Relaxed structures: Sn2NiF6

In Sn2NiF6, every Sn atom was replaced by Ge or Pb. Each began in the structure of Sn2NiF6, and the atoms and the lattice relaxed within its symmetry.

Sn2NiF6 (P-3), spin-polarized, relaxed in rVV10 (our DFT code):
{"group": "P-3", "cell": {"a": 5.852, "c": 4.148}, "sites": [["F", "6g", 0.0975, 0.7488, 0.2291], ["Ni", "1a", 0, 0, 0], ["Sn", "2d", "1/3", "2/3", 0.7626]]}

Sn2NiF6 (P-3), spin-polarized, relaxed in BEEF-vdW (VASP):
{"group": "P-3", "cell": {"a": 5.98, "c": 4.494}, "sites": [["F", "6g", 0.1007, 0.7518, 0.2056], ["Ni", "1a", 0, 0, 0], ["Sn", "2d", "1/3", "2/3", 0.837]]}

Sn2NiF6 (P-3), spin-polarized, relaxed in r2SCAN+rVV10 (VASP):
{"group": "P-3", "cell": {"a": 5.782, "c": 4.204}, "sites": [["F", "6g", 0.1111, 0.759, 0.2161], ["Ni", "1a", 0, 0, 0], ["Sn", "2d", "1/3", "2/3", 0.8125]]}

Ge2NiF6 (P-3), spin-polarized, relaxed in r2SCAN+rVV10 (VASP):
{"group": "P-3", "cell": {"a": 5.774, "c": 4.199}, "sites": [["F", "6g", 0.1776, 0.8212, 0.23], ["Ge", "2d", "1/3", "2/3", 0.9577], ["Ni", "1a", 0, 0, 0]]}

Pb2NiF6 (P-3), spin-polarized, relaxed in BEEF-vdW (VASP):
{"group": "P-3", "cell": {"a": 5.94, "c": 4.31}, "sites": [["F", "6g", 0.0991, 0.7547, 0.2278], ["Ni", "1a", 0, 0, 0], ["Pb", "2d", "1/3", "2/3", 0.7506]]}

Pb2NiF6 (P-3), spin-polarized, relaxed in r2SCAN+rVV10 (VASP):
{"group": "P-3", "cell": {"a": 5.722, "c": 4.181}, "sites": [["F", "6g", 0.1146, 0.7679, 0.236], ["Ni", "1a", 0, 0, 0], ["Pb", "2d", "1/3", "2/3", 0.7346]]}

Pb2NiF6 (P-3), held on the lattice of Sn2NiF6, spin-polarized, relaxed in rVV10 (our DFT code):
{"group": "P-3", "cell": {"a": 5.852, "c": 4.148}, "sites": [["F", "6g", 0.1079, 0.7612, 0.2359], ["Ni", "1a", 0, 0, 0], ["Pb", "2d", "1/3", "2/3", 0.7356]]}

Pb2NiF6 (P-3), held on the lattice of Sn2NiF6, spin-polarized, relaxed in r2SCAN+rVV10 (VASP):
{"group": "P-3", "cell": {"a": 5.782, "c": 4.207}, "sites": [["F", "6g", 0.1095, 0.7638, 0.2329], ["Ni", "1a", 0, 0, 0], ["Pb", "2d", "1/3", "2/3", 0.7379]]}
